Relaxed structures from a DFT study of H on O's site in ZrO2 (P21/c)

They can include metastable forms and reference structures, such as a clean host or a free molecule. Learned potentials proposed many of the starting structures, and made any amorphous part.

A periodic cell (HO47Zr24, charge +1), relaxed in r2SCAN:
72
Lattice="6.0144 -5.2253 -5.2696 6.0144 5.2253 -5.2696 3.4302 0 10.5104" pbc="T T T"
O 8.543 0.882 -7.102
Zr 10.254 -0.226 -6.806
Zr 7.34 -2.827 -6.361
Zr 7.352 2.406 -6.406
O 9.071 -1.731 -6.086
O 10.934 1.249 -5.383
O 11.41 -1.283 -5.168
O 6.268 3.957 -5.167
O 6.238 -1.272 -5.083
O 8.106 -3.494 -4.461
O 8.126 1.752 -4.48
Zr 9.838 -2.403 -4.172
Zr 9.865 2.839 -4.198
Zr 6.973 0.275 -3.786
Zr 12.065 0.185 -3.745
O 8.628 -0.898 -3.451
O 5.364 1.306 -2.766
O 10.487 1.333 -2.772
O 5.383 -3.785 -2.736
O 10.972 -1.35 -2.532
H 5.823 -1.318 -2.498
O 5.818 3.883 -2.531
O 7.686 -4.385 -1.823
O 2.518 0.875 -1.81
O 7.663 0.854 -1.841
O 12.83 0.863 -1.848
Zr 14.562 -0.228 -1.564
Zr 4.217 -0.181 -1.52
Zr 9.399 -0.228 -1.541
Zr 6.527 -2.891 -1.058
Zr 6.495 2.395 -1.12
O 8.239 3.467 -0.853
O 3.082 -1.738 -0.838
O 8.209 -1.748 -0.829
O 4.907 1.278 -0.127
O 10.065 1.254 -0.145
O 5.421 -1.264 0.035
O 10.543 -1.287 0.103
O 7.254 -3.515 0.801
O 7.248 1.736 0.786
O 12.381 1.724 0.766
Zr 8.987 -2.399 1.098
Zr 8.983 2.826 1.07
Zr 0.916 0.213 1.522
Zr 6.074 0.219 1.498
Zr 11.201 0.204 1.502
O 2.649 -0.874 1.783
O 7.799 -0.879 1.791
O 12.95 -0.868 1.784
O 7.793 4.334 1.795
O 9.657 -3.887 2.49
O 4.493 1.335 2.5
O 9.638 1.344 2.483
O 4.983 -1.358 2.696
O 10.138 3.884 2.704
O 10.116 -1.34 2.752
O 6.817 0.87 3.419
Zr 3.413 -0.232 3.709
Zr 8.537 -0.213 3.72
Zr 5.612 -2.852 4.113
Zr 5.63 2.384 4.142
O 7.36 -1.759 4.398
O 7.362 3.481 4.429
O 9.199 -3.965 5.122
O 4.062 1.254 5.134
O 9.225 1.28 5.104
O 4.56 -1.277 5.347
O 6.395 1.724 6.06
Zr 8.066 -2.431 6.295
Zr 8.118 2.832 6.334
Zr 5.206 0.212 6.761
O 7.003 -0.873 7.078

A periodic cell (HO47Zr24, charge -1), relaxed in r2SCAN:
72
Lattice="6.0144 -5.2253 -5.2696 6.0144 5.2253 -5.2696 3.4302 0 10.5104" pbc="T T T"
O 8.494 0.855 -7.05
Zr 10.263 -0.219 -6.789
Zr 7.343 -2.824 -6.386
Zr 7.326 2.4 -6.366
O 9.08 -1.752 -6.099
O 10.887 1.276 -5.376
O 11.431 -1.259 -5.172
O 6.257 -1.229 -5.173
O 6.245 3.983 -5.143
O 8.179 -3.532 -4.516
O 8.066 1.764 -4.416
Zr 9.851 -2.394 -4.193
Zr 9.828 2.835 -4.168
Zr 4.741 -2.364 -4.071
Zr 12.071 0.245 -3.763
Zr 6.915 -4.94 -3.719
Zr 6.95 0.193 -3.746
O 8.735 -0.817 -3.507
H 6.61 -2.043 -3.016
O 5.351 1.297 -2.757
O 5.23 -3.956 -2.71
O 10.498 1.36 -2.747
O 11.008 -1.341 -2.528
O 5.809 3.844 -2.521
O 2.485 0.898 -1.859
O 7.638 -4.379 -1.815
O 7.648 0.808 -1.808
O 12.829 0.888 -1.833
Zr 4.215 -0.241 -1.523
Zr 9.43 -0.215 -1.542
Zr 14.562 -0.202 -1.542
Zr 6.428 -2.76 -1.187
Zr 6.486 2.372 -1.127
O 8.22 -1.731 -0.866
O 3.021 -1.726 -0.787
O 8.23 3.453 -0.849
O 4.928 1.283 -0.122
O 10.072 1.27 -0.129
O 10.544 -1.263 0.094
O 5.395 -1.248 0.072
O 7.217 -3.466 0.784
O 7.244 1.742 0.805
O 12.402 1.746 0.818
Zr 8.946 -2.392 1.065
Zr 8.968 2.841 1.088
Zr 6.051 0.23 1.513
Zr 11.22 0.232 1.514
O 2.623 -0.872 1.816
O 7.772 -0.873 1.795
O 12.923 -0.891 1.796
O 7.788 4.363 1.794
O 9.596 -3.876 2.484
O 4.475 1.348 2.506
O 9.623 1.357 2.492
O 4.967 -1.337 2.726
O 10.099 -1.343 2.717
O 10.112 3.889 2.734
O 6.809 0.89 3.422
Zr 3.365 -0.217 3.716
Zr 8.534 -0.217 3.718
Zr 5.628 2.401 4.144
Zr 5.652 -2.815 4.176
O 7.363 3.494 4.431
O 7.357 -1.71 4.456
O 9.216 -3.93 5.141
O 4.046 1.277 5.126
O 9.194 1.284 5.122
O 4.522 -1.262 5.364
O 6.383 1.743 6.052
Zr 8.124 2.833 6.355
Zr 5.198 0.236 6.768
O 6.915 -0.862 7.059

A periodic cell (HO47Zr24, charge -1, atomic moments summing to 1.4 μB), relaxed in r2SCAN:
72
Lattice="6.0144 -5.2253 -5.2696 6.0144 5.2253 -5.2696 3.4302 0 10.5104" pbc="T T T"
O 8.517 0.851 -7.072
Zr 10.268 -0.229 -6.797
Zr 7.358 -2.852 -6.378
Zr 7.35 2.394 -6.369
O 9.091 -1.762 -6.096
O 10.884 1.253 -5.372
O 11.431 -1.279 -5.165
O 6.247 3.957 -5.154
O 6.261 -1.282 -5.128
O 8.13 -3.501 -4.473
O 8.083 1.762 -4.426
Zr 9.841 -2.406 -4.184
Zr 9.828 2.835 -4.184
Zr 6.93 0.224 -3.757
Zr 12.06 0.213 -3.75
O 8.674 -0.868 -3.477
O 5.325 1.345 -2.757
O 10.489 1.341 -2.75
O 5.295 -3.937 -2.734
H 5.896 -1.349 -2.582
O 10.988 -1.355 -2.526
O 5.824 3.863 -2.522
O 7.662 -4.378 -1.822
O 2.503 0.847 -1.823
O 7.648 0.829 -1.814
O 12.828 0.868 -1.838
Zr 4.275 -0.265 -1.572
Zr 14.563 -0.228 -1.553
Zr 9.4 -0.234 -1.543
Zr 6.44 -2.832 -1.126
Zr 6.477 2.373 -1.12
O 3.026 -1.739 -0.788
O 8.211 -1.746 -0.843
O 8.231 3.455 -0.84
O 4.927 1.261 -0.119
O 10.066 1.251 -0.132
O 5.421 -1.265 0.072
O 10.541 -1.285 0.104
O 7.223 -3.503 0.785
O 7.251 1.726 0.804
O 12.394 1.717 0.795
Zr 8.956 -2.404 1.077
Zr 8.976 2.824 1.086
Zr 0.907 0.24 1.536
Zr 6.056 0.216 1.506
Zr 11.207 0.207 1.515
O 2.638 -0.871 1.815
O 7.784 -0.889 1.799
O 12.937 -0.887 1.788
O 7.786 4.339 1.798
O 9.617 -3.891 2.484
O 4.485 1.334 2.508
O 9.629 1.337 2.489
O 4.971 -1.353 2.723
O 10.112 -1.355 2.734
O 10.123 3.873 2.721
O 6.814 0.867 3.428
Zr 3.376 -0.23 3.72
Zr 8.538 -0.238 3.732
Zr 5.627 -2.841 4.148
Zr 5.629 2.378 4.146
O 7.359 -1.755 4.427
O 7.356 3.479 4.423
O 9.21 -3.966 5.125
O 4.052 1.255 5.136
O 9.202 1.259 5.117
O 4.544 -1.281 5.364
O 6.388 1.727 6.054
Zr 8.121 2.832 6.35
Zr 8.123 -2.424 6.376
Zr 5.209 0.217 6.782
O 6.975 -0.861 7.041

A periodic cell (HO47Zr24, charge -3), relaxed in r2SCAN:
72
Lattice="6.0144 -5.2253 -5.2696 6.0144 5.2253 -5.2696 3.4302 0 10.5104" pbc="T T T"
O 8.494 0.834 -7.037
Zr 10.275 -0.216 -6.787
Zr 7.359 -2.841 -6.396
Zr 7.347 2.401 -6.325
O 9.116 -1.78 -6.121
O 10.838 1.276 -5.369
O 6.297 -1.262 -5.207
O 11.445 -1.25 -5.17
O 6.229 3.979 -5.135
O 8.186 -3.515 -4.512
O 8.021 1.826 -4.359
Zr 9.86 -2.398 -4.199
Zr 9.8 2.841 -4.186
Zr 4.789 -2.352 -3.997
Zr 12.059 0.265 -3.764
Zr 6.926 -4.944 -3.728
Zr 6.892 0.141 -3.728
O 8.744 -0.806 -3.526
H 6.634 -2.095 -3.055
O 5.256 -4.036 -2.745
O 5.285 1.393 -2.728
O 10.496 1.37 -2.737
O 11.017 -1.345 -2.534
O 5.841 3.867 -2.515
O 7.652 -4.363 -1.821
O 7.637 0.803 -1.794
O 2.476 0.864 -1.847
O 12.823 0.889 -1.821
Zr 4.323 -0.302 -1.629
Zr 9.419 -0.215 -1.556
Zr 14.566 -0.2 -1.54
Zr 6.372 -2.738 -1.23
Zr 6.475 2.368 -1.135
O 8.218 -1.726 -0.877
O 2.995 -1.739 -0.772
O 8.232 3.45 -0.847
O 4.946 1.283 -0.107
O 10.065 1.272 -0.126
O 10.546 -1.254 0.091
O 5.411 -1.242 0.083
O 7.193 -3.454 0.794
O 7.255 1.746 0.811
O 12.396 1.756 0.831
Zr 8.932 -2.387 1.045
Zr 8.969 2.841 1.097
Zr 6.037 0.227 1.498
Zr 11.226 0.242 1.516
O 7.777 -0.865 1.784
O 12.925 -0.892 1.791
O 2.642 -0.833 1.822
O 7.786 4.377 1.789
O 9.571 -3.865 2.483
O 4.479 1.352 2.512
O 9.629 1.353 2.492
O 4.966 -1.328 2.739
O 10.105 -1.35 2.7
O 10.098 3.883 2.743
O 6.817 0.895 3.416
Zr 3.35 -0.21 3.721
Zr 8.543 -0.232 3.726
Zr 5.633 2.392 4.145
Zr 5.655 -2.8 4.191
O 7.349 -1.695 4.448
O 7.355 3.5 4.418
O 9.236 -3.947 5.135
O 4.043 1.282 5.129
O 9.175 1.252 5.136
O 4.516 -1.263 5.373
O 6.389 1.741 6.04
Zr 8.132 2.836 6.365
Zr 5.207 0.235 6.8
O 6.888 -0.864 7.037

A periodic cell (HO47Zr24, charge -2, atomic moments summing to 0.7 μB), relaxed in r2SCAN:
72
Lattice="6.0144 -5.2253 -5.2696 6.0144 5.2253 -5.2696 3.4302 0 10.5104" pbc="T T T"
O 8.497 0.843 -7.045
Zr 10.272 -0.22 -6.786
Zr 7.361 -2.84 -6.396
Zr 7.343 2.399 -6.344
O 9.1 -1.766 -6.108
O 10.866 1.276 -5.374
O 11.441 -1.256 -5.17
O 6.28 -1.247 -5.191
O 6.239 3.984 -5.14
O 8.196 -3.537 -4.525
O 8.043 1.79 -4.386
Zr 9.859 -2.398 -4.198
Zr 9.813 2.836 -4.176
Zr 4.775 -2.367 -4.04
Zr 12.07 0.256 -3.766
Zr 6.926 -4.939 -3.722
Zr 6.915 0.162 -3.731
O 8.734 -0.82 -3.513
H 6.631 -2.14 -3.067
O 5.326 1.362 -2.752
O 5.236 -4.011 -2.733
O 10.502 1.362 -2.744
O 11.013 -1.343 -2.532
O 5.829 3.859 -2.517
O 2.495 0.883 -1.863
O 7.65 -4.368 -1.822
O 7.655 0.817 -1.803
O 12.833 0.892 -1.832
Zr 4.288 -0.279 -1.583
Zr 9.426 -0.216 -1.549
Zr 14.568 -0.203 -1.544
Zr 6.4 -2.747 -1.218
Zr 6.486 2.372 -1.132
O 8.221 -1.728 -0.873
O 3.009 -1.731 -0.776
O 8.233 3.457 -0.842
O 4.945 1.28 -0.12
O 10.072 1.271 -0.129
O 10.548 -1.261 0.091
O 5.401 -1.249 0.083
O 7.211 -3.464 0.783
O 7.254 1.742 0.808
O 12.404 1.745 0.822
Zr 8.942 -2.393 1.051
Zr 8.973 2.84 1.093
Zr 6.049 0.226 1.503
Zr 11.224 0.235 1.515
O 2.63 -0.859 1.825
O 7.777 -0.873 1.789
O 12.92 -0.9 1.797
O 7.79 4.367 1.792
O 9.592 -3.876 2.479
O 4.482 1.348 2.505
O 9.629 1.353 2.491
O 10.103 -1.351 2.708
O 4.968 -1.334 2.733
O 10.11 3.884 2.738
O 6.817 0.89 3.417
Zr 3.362 -0.214 3.718
Zr 8.543 -0.226 3.722
Zr 5.634 2.396 4.141
Zr 5.657 -2.81 4.183
O 7.361 3.5 4.423
O 7.358 -1.706 4.453
O 9.231 -3.938 5.134
O 4.05 1.278 5.125
O 9.187 1.267 5.127
O 4.524 -1.263 5.369
O 6.392 1.739 6.04
Zr 8.131 2.84 6.359
Zr 5.213 0.234 6.782
O 6.913 -0.867 7.046

A periodic cell (HO47Zr24, atomic moments summing to 0.7 μB), relaxed in r2SCAN:
72
Lattice="6.0144 -5.2253 -5.2696 6.0144 5.2253 -5.2696 3.4302 0 10.5104" pbc="T T T"
O 8.542 0.879 -7.096
Zr 10.264 -0.227 -6.81
Zr 7.356 -2.852 -6.375
Zr 7.353 2.405 -6.387
O 9.084 -1.739 -6.097
O 10.903 1.259 -5.394
O 11.418 -1.273 -5.171
O 6.251 3.951 -5.158
O 6.242 -1.286 -5.086
O 8.121 -3.499 -4.472
O 8.113 1.751 -4.461
Zr 9.849 -2.408 -4.184
Zr 9.852 2.84 -4.191
Zr 12.068 0.207 -3.758
Zr 6.963 0.252 -3.782
O 8.648 -0.894 -3.464
O 5.397 -3.87 -2.766
O 5.368 1.317 -2.778
O 10.492 1.339 -2.77
O 10.983 -1.351 -2.537
H 5.923 -1.293 -2.54
O 5.822 3.866 -2.529
O 7.677 -4.373 -1.823
O 2.514 0.854 -1.82
O 7.672 0.855 -1.836
O 12.826 0.864 -1.844
Zr 4.266 -0.259 -1.567
Zr 14.56 -0.226 -1.562
Zr 9.405 -0.231 -1.545
Zr 6.471 -2.837 -1.106
Zr 6.492 2.38 -1.121
O 3.026 -1.719 -0.791
O 8.213 -1.735 -0.833
O 8.235 3.464 -0.844
O 4.922 1.266 -0.127
O 10.068 1.257 -0.141
O 5.428 -1.262 0.068
O 10.546 -1.281 0.104
O 7.221 -3.486 0.792
O 7.252 1.736 0.796
O 12.385 1.73 0.783
Zr 8.967 -2.397 1.083
Zr 8.981 2.826 1.076
Zr 0.926 0.215 1.517
Zr 6.067 0.223 1.503
Zr 11.199 0.209 1.508
O 2.648 -0.879 1.81
O 7.798 -0.874 1.795
O 12.946 -0.868 1.781
O 7.795 4.348 1.788
O 9.637 -3.883 2.483
O 4.487 1.337 2.503
O 9.635 1.342 2.485
O 4.98 -1.35 2.711
O 10.117 -1.346 2.749
O 10.132 3.883 2.71
O 6.815 0.87 3.429
Zr 3.391 -0.224 3.72
Zr 8.534 -0.229 3.729
Zr 5.622 -2.84 4.125
Zr 5.63 2.385 4.142
O 7.358 -1.757 4.411
O 7.362 3.479 4.421
O 9.208 -3.97 5.116
O 4.056 1.26 5.135
O 9.215 1.267 5.11
O 4.552 -1.275 5.357
O 6.383 1.743 6.06
Zr 8.116 2.829 6.341
Zr 8.084 -2.431 6.352
Zr 5.207 0.219 6.77
O 7.007 -0.829 7.023

A periodic cell (HO47Zr24, charge +1), relaxed in r2SCAN:
72
Lattice="6.0144 -5.2253 -5.2696 6.0144 5.2253 -5.2696 3.4302 0 10.5104" pbc="T T T"
O 8.55 0.887 -7.093
Zr 10.259 -0.231 -6.792
Zr 7.333 -2.826 -6.368
Zr 7.347 2.388 -6.382
O 9.073 -1.748 -6.083
O 10.905 1.274 -5.388
O 11.397 -1.275 -5.164
O 6.254 3.954 -5.166
O 6.254 -1.271 -5.146
O 8.08 -3.49 -4.409
O 8.084 1.762 -4.445
Zr 9.82 -2.396 -4.162
Zr 9.806 2.829 -4.161
Zr 12.063 0.205 -3.764
Zr 6.911 0.225 -3.743
O 8.649 -0.855 -3.471
O 10.496 1.34 -2.768
O 5.336 1.36 -2.75
O 5.471 -3.869 -2.711
O 5.808 -1.316 -2.518
O 10.972 -1.349 -2.535
O 5.842 3.902 -2.523
H 7.711 -4.357 -1.859
O 12.838 0.884 -1.871
O 2.504 0.88 -1.812
O 7.672 0.882 -1.819
Zr 9.397 -0.218 -1.55
Zr 14.551 -0.226 -1.569
Zr 4.229 -0.198 -1.533
Zr 6.426 -2.761 -1.08
Zr 6.483 2.4 -1.117
O 8.224 -1.801 -0.889
O 3.057 -1.721 -0.796
O 8.195 3.561 -0.821
O 4.914 1.265 -0.117
O 10.073 1.267 -0.137
O 5.404 -1.288 0.101
O 10.528 -1.278 0.096
O 7.268 -3.554 0.714
O 7.253 1.736 0.789
O 12.421 1.715 0.789
Zr 8.973 -2.411 1.075
Zr 8.977 2.833 1.087
Zr 0.883 0.182 1.478
Zr 6.07 0.233 1.509
Zr 11.208 0.212 1.504
O 7.776 -0.904 1.783
O 12.951 -0.871 1.8
O 7.776 4.329 1.807
O 2.625 -0.84 1.862
O 9.629 -3.881 2.489
O 4.47 1.333 2.512
O 9.638 1.338 2.49
O 4.969 -1.356 2.736
O 10.116 -1.347 2.73
O 10.115 3.876 2.72
O 6.81 0.874 3.417
Zr 3.478 -0.263 3.739
Zr 8.542 -0.223 3.713
Zr 5.623 2.396 4.141
Zr 5.646 -2.858 4.15
O 7.361 -1.737 4.441
O 7.35 3.488 4.433
O 9.194 -3.965 5.125
O 4.043 1.248 5.126
O 9.203 1.266 5.12
O 4.55 -1.284 5.36
O 6.37 1.738 6.061
Zr 8.117 -2.387 6.348
Zr 8.1 2.828 6.345
Zr 5.193 0.218 6.78
O 6.917 -0.883 7.068

A periodic cell (HO47Zr24, charge -1), relaxed in r2SCAN:
72
Lattice="6.0144 -5.2253 -5.2696 6.0144 5.2253 -5.2696 3.4302 0 10.5104" pbc="T T T"
O 8.568 0.93 -7.094
Zr 10.366 -0.179 -6.782
Zr 7.37 -2.822 -6.377
Zr 7.352 2.389 -6.363
O 9.094 -1.716 -6.087
O 10.744 1.312 -5.295
O 6.261 -1.257 -5.16
O 11.434 -1.329 -5.162
O 6.235 3.984 -5.158
O 8.102 -3.499 -4.476
O 8.046 1.79 -4.417
Zr 9.82 -2.378 -4.187
Zr 9.823 2.846 -4.149
Zr 12.049 0.221 -3.799
Zr 6.905 0.222 -3.73
O 8.626 -0.87 -3.45
O 5.361 -3.873 -2.787
O 5.32 1.332 -2.752
O 10.484 1.352 -2.729
O 5.843 3.843 -2.551
O 5.794 -1.344 -2.523
O 10.972 -1.337 -2.543
H 7.804 -4.19 -1.966
O 12.834 0.899 -1.868
O 2.525 0.892 -1.836
O 7.668 0.872 -1.822
Zr 14.544 -0.208 -1.565
Zr 4.252 -0.23 -1.529
Zr 9.391 -0.234 -1.536
Zr 6.44 -2.922 -1.07
Zr 6.472 2.38 -1.11
O 8.238 -1.769 -0.835
O 3.03 -1.685 -0.765
O 8.187 3.513 -0.812
O 4.889 1.258 -0.115
O 10.063 1.266 -0.116
O 5.409 -1.269 0.105
O 10.569 -1.266 0.102
O 7.252 -3.495 0.788
O 7.248 1.711 0.795
O 12.408 1.728 0.777
Zr 8.97 -2.38 1.07
Zr 8.961 2.83 1.092
Zr 0.873 0.21 1.518
Zr 6.043 0.22 1.514
Zr 11.233 0.226 1.531
O 7.76 -0.897 1.822
O 12.957 -0.867 1.796
O 7.775 4.34 1.797
O 2.594 -0.814 1.892
O 9.634 -3.875 2.488
O 4.474 1.348 2.509
O 9.63 1.344 2.505
O 10.119 -1.332 2.726
O 10.106 3.883 2.732
O 4.943 -1.333 2.755
O 6.808 0.886 3.429
Zr 3.399 -0.226 3.74
Zr 8.534 -0.218 3.713
Zr 5.613 2.403 4.135
Zr 5.626 -2.853 4.155
O 7.34 -1.713 4.446
O 7.348 3.493 4.424
O 9.192 -3.938 5.108
O 4.032 1.272 5.128
O 9.192 1.272 5.125
O 4.518 -1.268 5.367
O 6.368 1.735 6.052
Zr 8.129 -2.374 6.347
Zr 8.095 2.833 6.349
Zr 5.189 0.219 6.78
O 6.885 -0.901 7.078

A periodic cell (HO47Zr24, atomic moments summing to 0.7 μB), relaxed in r2SCAN:
72
Lattice="6.0144 -5.2253 -5.2696 6.0144 5.2253 -5.2696 3.4302 0 10.5104" pbc="T T T"
O 8.558 0.917 -7.094
Zr 10.312 -0.194 -6.788
Zr 7.353 -2.815 -6.376
Zr 7.348 2.391 -6.369
O 9.084 -1.724 -6.082
O 10.796 1.299 -5.324
O 6.256 -1.26 -5.155
O 11.416 -1.287 -5.161
O 6.24 3.973 -5.163
O 8.087 -3.485 -4.437
O 8.057 1.783 -4.425
Zr 9.818 -2.379 -4.173
Zr 9.817 2.837 -4.159
Zr 12.05 0.224 -3.772
Zr 6.902 0.224 -3.733
O 8.639 -0.854 -3.459
O 5.414 -3.88 -2.765
O 5.324 1.356 -2.749
O 10.486 1.352 -2.736
O 5.795 -1.33 -2.529
O 10.971 -1.338 -2.538
O 5.851 3.886 -2.536
H 7.732 -4.339 -1.886
O 12.835 0.897 -1.866
O 2.515 0.891 -1.821
O 7.663 0.881 -1.816
Zr 14.545 -0.213 -1.569
Zr 4.244 -0.215 -1.529
Zr 9.387 -0.226 -1.537
Zr 6.439 -2.86 -1.081
Zr 6.476 2.4 -1.114
O 8.238 -1.783 -0.856
O 3.035 -1.694 -0.776
O 8.19 3.547 -0.815
O 4.9 1.274 -0.117
O 10.066 1.271 -0.121
O 5.401 -1.267 0.103
O 10.552 -1.269 0.103
O 7.258 -3.527 0.763
O 7.25 1.729 0.789
O 12.415 1.72 0.782
Zr 8.966 -2.392 1.071
Zr 8.966 2.836 1.093
Zr 0.879 0.202 1.482
Zr 6.054 0.23 1.507
Zr 11.217 0.223 1.522
O 7.762 -0.897 1.806
O 12.948 -0.871 1.806
O 7.768 4.335 1.808
O 2.608 -0.822 1.874
O 9.631 -3.875 2.487
O 4.465 1.345 2.511
O 9.631 1.345 2.5
O 4.953 -1.338 2.749
O 10.113 -1.334 2.729
O 10.107 3.884 2.727
O 6.805 0.888 3.42
Zr 3.438 -0.242 3.737
Zr 8.533 -0.216 3.714
Zr 5.617 2.406 4.14
Zr 5.634 -2.851 4.158
O 7.346 -1.718 4.449
O 7.345 3.499 4.434
O 9.198 -3.947 5.108
O 4.037 1.26 5.124
O 9.193 1.273 5.124
O 4.533 -1.271 5.364
O 6.369 1.738 6.056
Zr 8.093 2.836 6.349
Zr 8.121 -2.377 6.351
Zr 5.192 0.223 6.784
O 6.895 -0.891 7.078

A periodic cell (HO95Zr48, charge +1), relaxed in r2SCAN:
144
Lattice="-4.2916 10.4506 -5.2504 -4.2916 -10.4506 -5.2504 -6.8758 0 10.5295" pbc="T T T"
Zr -7.695 0.185 -9.013
O -9.127 1.353 -7.94
O -8.753 -1.328 -7.751
O -6.92 -4.334 -7.056
H -6.882 0.867 -7.078
Zr -10.352 -0.227 -6.752
Zr -8.113 -2.827 -6.341
Zr -8.16 2.457 -6.314
O -6.367 3.419 -6.121
O -6.409 -1.658 -6.044
O -4.54 -9.19 -5.359
O -4.537 -3.95 -5.362
O -4.54 1.252 -5.371
O -4.533 6.491 -5.362
O -9.695 1.271 -5.349
O -9.211 -1.27 -5.119
O -7.328 1.675 -4.507
O -7.351 -3.48 -4.435
O -7.362 6.971 -4.416
Zr -5.623 2.817 -4.152
Zr -5.62 -7.614 -4.14
Zr -10.784 -2.394 -4.126
Zr -5.63 -2.386 -4.136
Zr -5.632 8.051 -4.142
Zr -8.545 -5.001 -3.719
Zr -3.392 -5 -3.721
Zr -8.547 0.209 -3.71
Zr -3.385 0.221 -3.718
Zr -8.544 5.447 -3.705
Zr -3.392 5.443 -3.722
O -6.817 4.331 -3.452
O -6.81 -6.092 -3.438
O -11.967 -0.871 -3.414
O -6.82 -0.885 -3.411
O -10.119 -3.878 -2.721
O -4.967 -3.868 -2.728
O -10.118 1.344 -2.72
O -4.965 1.348 -2.736
O -4.965 6.576 -2.732
O -4.499 -6.548 -2.502
O -9.638 -1.341 -2.486
O -4.482 -1.339 -2.504
O -9.635 3.881 -2.498
O -4.481 3.884 -2.505
O -2.647 -4.371 -1.788
O -7.796 -4.343 -1.798
O -12.953 0.869 -1.768
O -7.778 0.892 -1.812
O -2.64 0.872 -1.803
O -7.785 6.094 -1.801
Zr -6.076 -5.427 -1.517
Zr -11.213 -0.214 -1.496
Zr -6.057 -0.218 -1.507
Zr -6.054 5.002 -1.514
Zr -8.978 -2.824 -1.075
Zr -3.825 -2.829 -1.091
Zr -8.973 2.397 -1.083
Zr -3.816 2.4 -1.091
Zr -8.976 7.617 -1.083
O -7.238 -6.962 -0.798
O -12.408 -1.727 -0.771
O -7.246 -1.733 -0.791
O -2.084 -1.75 -0.814
O -7.24 3.489 -0.801
O -2.082 3.487 -0.803
O -7.24 8.709 -0.804
O -5.395 -3.966 -0.094
O -10.558 -3.948 -0.086
O -10.548 1.272 -0.088
O -5.382 1.271 -0.098
O -10.548 6.493 -0.091
O -5.393 6.494 -0.105
O -10.066 -6.49 0.138
O -4.897 -6.511 0.117
O -10.075 -1.264 0.148
O -4.909 -1.27 0.13
O -10.067 3.956 0.136
O -4.91 3.958 0.126
O -8.225 -8.709 0.842
O -8.221 -3.484 0.842
O -8.213 1.74 0.834
O -3.048 1.739 0.833
O -8.221 6.966 0.836
O -13.382 -3.47 0.855
O -13.392 1.741 0.897
Zr -6.504 -7.624 1.127
Zr -11.649 -2.393 1.13
Zr -6.489 -2.392 1.123
Zr -11.646 2.831 1.133
Zr -6.483 2.835 1.12
Zr -9.406 -5.005 1.547
Zr -9.393 0.228 1.541
Zr -4.246 0.22 1.539
Zr -9.402 5.441 1.546
O -7.672 -6.097 1.831
O -7.67 -0.868 1.832
O -2.495 -0.856 1.818
O -12.821 4.37 1.827
O -7.669 4.354 1.83
O -12.833 -0.842 1.892
O -10.977 -3.877 2.539
O -5.827 -3.881 2.534
O -10.992 1.335 2.543
O -5.817 1.346 2.531
O -10.982 6.562 2.539
O -10.499 -6.571 2.772
O -10.493 -1.35 2.775
O -5.338 -1.342 2.759
O -10.497 3.875 2.764
O -5.339 3.884 2.757
O -10.499 9.101 2.766
O -8.652 -4.37 3.475
O -8.658 0.867 3.469
O -3.48 0.884 3.454
O -8.65 6.098 3.469
Zr -12.073 5.006 3.749
Zr -6.916 5.008 3.749
Zr -6.916 -5.451 3.753
Zr -12.071 -5.439 3.759
Zr -11.994 -0.254 3.769
Zr -6.916 -0.217 3.75
Zr -9.84 -8.052 4.184
Zr -9.816 -2.851 4.184
Zr -9.831 2.398 4.175
Zr -4.683 2.396 4.168
Zr -9.834 7.61 4.171
O -8.103 -6.981 4.464
O -8.095 -1.747 4.457
O -8.103 3.485 4.458
O -6.259 1.27 5.16
O -10.928 -6.492 5.404
O -10.915 -1.276 5.391
O -5.772 -1.268 5.388
O -10.946 3.952 5.394
O -10.927 9.182 5.39
O -9.082 -3.48 6.105
O -9.094 1.752 6.1
Zr -7.343 -2.396 6.379
Zr -7.351 2.833 6.381
Zr -5.117 0.218 6.802
O -8.531 -0.869 7.084
O -8.535 4.36 7.089
O -6.691 1.345 7.792
Zr -7.788 -0.22 8.998
